Relaxed structures: InGaSb2

In InGaSb2, one In atom in 9 was replaced by Zn, Cd or Pb. All runs used one cell of 36 atoms, in which the atoms and the lattice relaxed.

InGaSb2 (P3m1), relaxed in r2SCAN+rVV10 (our DFT code):
{"group": "P3m1", "cell": {"a": 4.451, "c": 7.364}, "sites": [["Ga", "1b", "1/3", "2/3", 0.4869], ["In", "1c", "2/3", "1/3", 0.9911], ["Sb", "1b", "1/3", "2/3", 0.8474], ["Sb", "1c", "2/3", "1/3", 0.3746]]}

Zn substituting for In in InGaSb2 (P3m1), 1 in 9, relaxed in r2SCAN (our DFT code):
{"group": "R3m", "cell": {"a": 13.336, "c": 22.075}, "sites": [["Ga", "9b", 0.1092, 0.2183, 0.9495], ["Ga", "9b", 0.1104, 0.5552, 0.2826], ["Ga", "9b", 0.1108, 0.2217, 0.2795], ["In", "3a", 0, 0, 0.4476], ["In", "3a", 0, 0, 0.7808], ["In", "18c", 0.0017, 0.3314, 0.1148], ["Sb", "3a", 0, 0, 0.3195], ["Sb", "3a", 0, 0, 0.6529], ["Sb", "3a", 0, 0, 0.9933], ["Sb", "9b", 0.1044, 0.2088, 0.1593], ["Sb", "9b", 0.1107, 0.5554, 0.1621], ["Sb", "9b", 0.1109, 0.5555, 0.4956], ["Sb", "18c", 0.0008, 0.3339, 0.9863], ["Zn", "3a", 0, 0, 0.1135]]}

Zn substituting for In in InGaSb2 (P3m1), 1 in 9, relaxed in PBEsol (our DFT code):
{"group": "R3m", "cell": {"a": 13.29, "c": 21.953}, "sites": [["Ga", "9b", 0.1093, 0.2186, 0.9498], ["Ga", "9b", 0.1103, 0.5552, 0.2831], ["Ga", "9b", 0.1107, 0.2214, 0.2798], ["In", "3a", 0, 0, 0.4476], ["In", "3a", 0, 0, 0.7806], ["In", "18c", 0.0017, 0.3369, 0.7813], ["Sb", "3a", 0, 0, 0.3195], ["Sb", "3a", 0, 0, 0.6527], ["Sb", "3a", 0, 0, 0.9931], ["Sb", "9b", 0.104, 0.2079, 0.1593], ["Sb", "9b", 0.1106, 0.5553, 0.4956], ["Sb", "9b", 0.1108, 0.5554, 0.1623], ["Sb", "18c", 0.0009, 0.334, 0.9861], ["Zn", "3a", 0, 0, 0.1126]]}

Zn substituting for In in InGaSb2 (P3m1), 1 in 9, relaxed in r2SCAN+rVV10 (our DFT code):
{"group": "R3m", "cell": {"a": 13.264, "c": 21.978}, "sites": [["Ga", "9b", 0.1092, 0.2183, 0.9496], ["Ga", "9b", 0.1103, 0.5552, 0.2827], ["Ga", "9b", 0.1108, 0.2217, 0.2795], ["In", "3a", 0, 0, 0.4475], ["In", "3a", 0, 0, 0.7806], ["In", "18c", 0.0018, 0.3315, 0.1147], ["Sb", "3a", 0, 0, 0.3195], ["Sb", "3a", 0, 0, 0.6529], ["Sb", "3a", 0, 0, 0.9933], ["Sb", "9b", 0.1042, 0.2085, 0.1594], ["Sb", "9b", 0.1107, 0.5553, 0.1623], ["Sb", "9b", 0.1109, 0.5554, 0.4957], ["Sb", "18c", 0.0009, 0.334, 0.9863], ["Zn", "3a", 0, 0, 0.1132]]}

Zn substituting for In in InGaSb2 (P3m1), 1 in 9, relaxed in LDA (CP2K):
{"group": "R3m", "cell": {"a": 13.173, "c": 21.772}, "sites": [["Ga", "9b", 0.1093, 0.2185, 0.9498], ["Ga", "9b", 0.1103, 0.5552, 0.2829], ["Ga", "9b", 0.1108, 0.2215, 0.2799], ["In", "3a", 0, 0, 0.4476], ["In", "3a", 0, 0, 0.7804], ["In", "18c", 0.0017, 0.3315, 0.1146], ["Sb", "3a", 0, 0, 0.3196], ["Sb", "3a", 0, 0, 0.6526], ["Sb", "3a", 0, 0, 0.9933], ["Sb", "9b", 0.104, 0.2081, 0.1594], ["Sb", "9b", 0.1107, 0.5554, 0.4956], ["Sb", "9b", 0.1107, 0.5554, 0.1621], ["Sb", "18c", 0.0008, 0.3339, 0.9861], ["Zn", "3a", 0, 0, 0.1128]]}

Cd substituting for In in InGaSb2 (P3m1), 1 in 9, relaxed in r2SCAN (our DFT code):
{"group": "R3m", "cell": {"a": 13.378, "c": 22.209}, "sites": [["Cd", "3a", 0, 0, 0.1109], ["Ga", "9b", 0.1099, 0.555, 0.9484], ["Ga", "9b", 0.1101, 0.2203, 0.9474], ["Ga", "9b", 0.1107, 0.5554, 0.2826], ["In", "3a", 0, 0, 0.4476], ["In", "3a", 0, 0, 0.7809], ["In", "18c", 0.001, 0.3363, 0.7811], ["Sb", "3a", 0, 0, 0.3198], ["Sb", "3a", 0, 0, 0.6531], ["Sb", "3a", 0, 0, 0.9861], ["Sb", "9b", 0.109, 0.2179, 0.1629], ["Sb", "9b", 0.1098, 0.5549, 0.4944], ["Sb", "9b", 0.1109, 0.5554, 0.1625], ["Sb", "18c", 0.0006, 0.3345, 0.6533]]}

Cd substituting for In in InGaSb2 (P3m1), 1 in 9, relaxed in PBEsol (our DFT code):
{"group": "R3m", "cell": {"a": 13.331, "c": 22.06}, "sites": [["Cd", "3a", 0, 0, 0.1107], ["Ga", "9b", 0.1101, 0.555, 0.9488], ["Ga", "9b", 0.1102, 0.2204, 0.9477], ["Ga", "9b", 0.1107, 0.5554, 0.2831], ["In", "3a", 0, 0, 0.4476], ["In", "3a", 0, 0, 0.781], ["In", "18c", 0.0008, 0.3365, 0.7812], ["Sb", "3a", 0, 0, 0.3196], ["Sb", "3a", 0, 0, 0.6531], ["Sb", "3a", 0, 0, 0.9861], ["Sb", "9b", 0.1085, 0.217, 0.1625], ["Sb", "9b", 0.1096, 0.5548, 0.4942], ["Sb", "9b", 0.111, 0.5555, 0.1624], ["Sb", "18c", 0.0005, 0.3345, 0.6532]]}

Cd substituting for In in InGaSb2 (P3m1), 1 in 9, relaxed in r2SCAN+rVV10 (our DFT code):
{"group": "R3m", "cell": {"a": 13.293, "c": 22.133}, "sites": [["Cd", "3a", 0, 0, 0.1102], ["Ga", "9b", 0.11, 0.555, 0.9485], ["Ga", "9b", 0.1102, 0.2204, 0.9473], ["Ga", "9b", 0.1107, 0.5554, 0.2826], ["In", "3a", 0, 0, 0.4476], ["In", "3a", 0, 0, 0.7807], ["In", "18c", 0.0011, 0.3366, 0.7809], ["Sb", "3a", 0, 0, 0.32], ["Sb", "3a", 0, 0, 0.6532], ["Sb", "3a", 0, 0, 0.986], ["Sb", "9b", 0.1087, 0.2173, 0.1632], ["Sb", "9b", 0.1097, 0.5549, 0.4945], ["Sb", "9b", 0.1108, 0.5554, 0.1628], ["Sb", "18c", 0.0006, 0.3346, 0.6534]]}

Cd substituting for In in InGaSb2 (P3m1), 1 in 9, relaxed in LDA (CP2K):
{"group": "R3m", "cell": {"a": 13.217, "c": 21.878}, "sites": [["Cd", "3a", 0, 0, 0.1111], ["Ga", "9b", 0.1101, 0.555, 0.9487], ["Ga", "9b", 0.1102, 0.2205, 0.9479], ["Ga", "9b", 0.1108, 0.5554, 0.2829], ["In", "3a", 0, 0, 0.4475], ["In", "3a", 0, 0, 0.781], ["In", "18c", 0.0009, 0.3362, 0.7811], ["Sb", "3a", 0, 0, 0.3196], ["Sb", "3a", 0, 0, 0.6531], ["Sb", "3a", 0, 0, 0.9863], ["Sb", "9b", 0.1088, 0.2176, 0.1624], ["Sb", "9b", 0.1098, 0.5549, 0.4943], ["Sb", "9b", 0.111, 0.5555, 0.1623], ["Sb", "18c", 0.0005, 0.3344, 0.6532]]}

Pb substituting for In in InGaSb2 (P3m1), 1 in 9, relaxed in r2SCAN (our DFT code):
{"group": "R3m", "cell": {"a": 13.5, "c": 22.189}, "sites": [["Ga", "9b", 0.1089, 0.5545, 0.6157], ["Ga", "9b", 0.1105, 0.5552, 0.951], ["Ga", "9b", 0.1108, 0.2216, 0.6154], ["In", "3a", 0, 0, 0.4473], ["In", "3a", 0, 0, 0.7808], ["In", "18c", 0.0021, 0.3347, 0.4473], ["Pb", "3a", 0, 0, 0.1149], ["Sb", "3a", 0, 0, 0.319], ["Sb", "3a", 0, 0, 0.6524], ["Sb", "3a", 0, 0, 0.9811], ["Sb", "9b", 0.1028, 0.5514, 0.8302], ["Sb", "9b", 0.1108, 0.2216, 0.4946], ["Sb", "9b", 0.1109, 0.2219, 0.8284], ["Sb", "18c", 0.0002, 0.3341, 0.3192]]}

Pb substituting for In in InGaSb2 (P3m1), 1 in 9, relaxed in PBEsol (our DFT code):
{"group": "R3m", "cell": {"a": 13.44, "c": 22.046}, "sites": [["Ga", "9b", 0.1089, 0.5544, 0.6162], ["Ga", "9b", 0.1105, 0.5553, 0.9511], ["Ga", "9b", 0.1108, 0.2215, 0.6153], ["In", "3a", 0, 0, 0.4471], ["In", "3a", 0, 0, 0.7807], ["In", "18c", 0.0023, 0.335, 0.4472], ["Pb", "3a", 0, 0, 0.1152], ["Sb", "3a", 0, 0, 0.3188], ["Sb", "3a", 0, 0, 0.6522], ["Sb", "3a", 0, 0, 0.9812], ["Sb", "9b", 0.1023, 0.5512, 0.8301], ["Sb", "9b", 0.1108, 0.2215, 0.4944], ["Sb", "9b", 0.1108, 0.2215, 0.8286], ["Sb", "18c", 0.0004, 0.3343, 0.319]]}

Pb substituting for In in InGaSb2 (P3m1), 1 in 9, relaxed in r2SCAN+rVV10 (our DFT code):
{"group": "R3m", "cell": {"a": 13.428, "c": 22.083}, "sites": [["Ga", "9b", 0.109, 0.5545, 0.6158], ["Ga", "9b", 0.1105, 0.5552, 0.9511], ["Ga", "9b", 0.1108, 0.2216, 0.6154], ["In", "3a", 0, 0, 0.4471], ["In", "3a", 0, 0, 0.7806], ["In", "18c", 0.0021, 0.3348, 0.4471], ["Pb", "3a", 0, 0, 0.1149], ["Sb", "3a", 0, 0, 0.3189], ["Sb", "3a", 0, 0, 0.6523], ["Sb", "3a", 0, 0, 0.9812], ["Sb", "9b", 0.1027, 0.5513, 0.8304], ["Sb", "9b", 0.1108, 0.2216, 0.4947], ["Sb", "9b", 0.1109, 0.2218, 0.8285], ["Sb", "18c", 0.0002, 0.3341, 0.3191]]}

Pb substituting for In in InGaSb2 (P3m1), 1 in 9, relaxed in LDA (CP2K):
{"group": "R3m", "cell": {"a": 13.312, "c": 21.849}, "sites": [["Ga", "9b", 0.1091, 0.5546, 0.6165], ["Ga", "9b", 0.1107, 0.5554, 0.9507], ["Ga", "9b", 0.1108, 0.2215, 0.6153], ["In", "3a", 0, 0, 0.447], ["In", "3a", 0, 0, 0.7807], ["In", "18c", 0.0023, 0.3352, 0.4472], ["Pb", "3a", 0, 0, 0.1155], ["Sb", "3a", 0, 0, 0.3188], ["Sb", "3a", 0, 0, 0.6523], ["Sb", "3a", 0, 0, 0.9826], ["Sb", "9b", 0.1041, 0.552, 0.8295], ["Sb", "9b", 0.1107, 0.2214, 0.8288], ["Sb", "9b", 0.1107, 0.2215, 0.4944], ["Sb", "18c", 0.0003, 0.3328, 0.6524]]}
